Monoclinic AgCu3Ru2S6 from first principles

AgCu3Ru2S6 was derived from NaCu3Ru2S6 (C2/m; itself made from LiAg3Ru2O6 by substitution) by replacing Na by Ag.

Method
GPAW relaxed the cell in PBE, with GPAW's PBE PAW data sets, plane waves to 550 eV, Gaussian smearing of 0.1 eV. A copy was also relaxed with the machine-learned potential PET-OMAD-S.

Computing times, on virtual CPUs of a shared server
Method | k-points | One run
PBE (GPAW) | 7×7×5 | 3 min on 8 CPUs
MS2 (VASP) | 7×7×5 | not given
PET-OMAD-S | n/a | under 1 s on 1 CPU
One run is the wall time to compute the 12-atom cell from scratch, at fixed geometry with those k-points, plus any analysis of its bands, orbitals and charges, which differs between methods.

A machine-learned potential finds that this structure, once disturbed, distorts and gains at least 8 meV per atom. The density of states is a broadened average over interpolated bands, and can be 20% or more from the value at the Fermi level itself. The formation energy's elemental references include the S8 molecule.

Structure
The crystal is monoclinic, C2/m (No. 12), with a = 6.309 Å, b = 10.984 Å, c = 7.250 Å, β = 109.1°. Its sites are Ag 2a (0, 0, 0); S 4i (0.423, 0, 0.183), 8j (0.378, 0.3031, 0.191); Cu 4h (0, 0.2286, 1/2), 2d (0, 1/2, 1/2); Ru 4g (0, 0.3307, 0).

Properties
Formation energy (eV/atom): PBE gives −0.111, PET-OMAD-S gives −0.124
Volume per atom (Å³): PBE gives 19.78, PET-OMAD-S gives 18.57
Density of states within 0.4 eV of E_F (states/eV per atom): PBE gives 0.67

It has no band gap in PBE, and the states at the Fermi level are mainly Ru d and S p. Local-orbital WC in the program SIESTA has no result, as its relaxation didn't settle in 14 steps.

Stability
At 0 K, PET-OMAD-S finds it unstable, with imaginary vibration at the zone centre (down to 53i cm⁻¹).